Relaxed structures: MgAl2HfO6

In MgAl2HfO6, one Mg atom in 4 was replaced by Y, La or Bi. All runs used one cell of 40 atoms, in which the atoms and the lattice relaxed.

Bi substituting for Mg in MgAl2HfO6 (Imm2), 1 in 4, spin-polarized, relaxed in PBE (GPAW):
{"group": "Fmm2", "cell": {"a": 10.536, "b": 15.065, "c": 10.203}, "sites": [["Al", "8c", 0, 0.1187, 0.7607], ["Al", "8c", 0, 0.1296, 0.2365], ["Al", "16e", 0.2474, 0.1312, 0.0026], ["Bi", "4a", 0, 0, 0.5004], ["Hf", "8c", 0, 0.2443, 0.4775], ["Hf", "8d", 0.2342, 0, 0.2316], ["Mg", "4a", 0, 0, 0.0208], ["Mg", "8b", 0.25, 0.25, 0.2658], ["O", "4a", 0, 0, 0.2851], ["O", "4a", 0, 0, 0.8248], ["O", "8b", 0.25, 0.25, 0.0656], ["O", "8c", 0, 0.2498, 0.676], ["O", "8d", 0.2363, 0, 0.4321], ["O", "16e", 0.1206, 0.1654, 0.8816], ["O", "16e", 0.1237, 0.0894, 0.1178], ["O", "16e", 0.126, 0.1585, 0.3695], ["O", "16e", 0.1419, 0.0932, 0.6477]]}
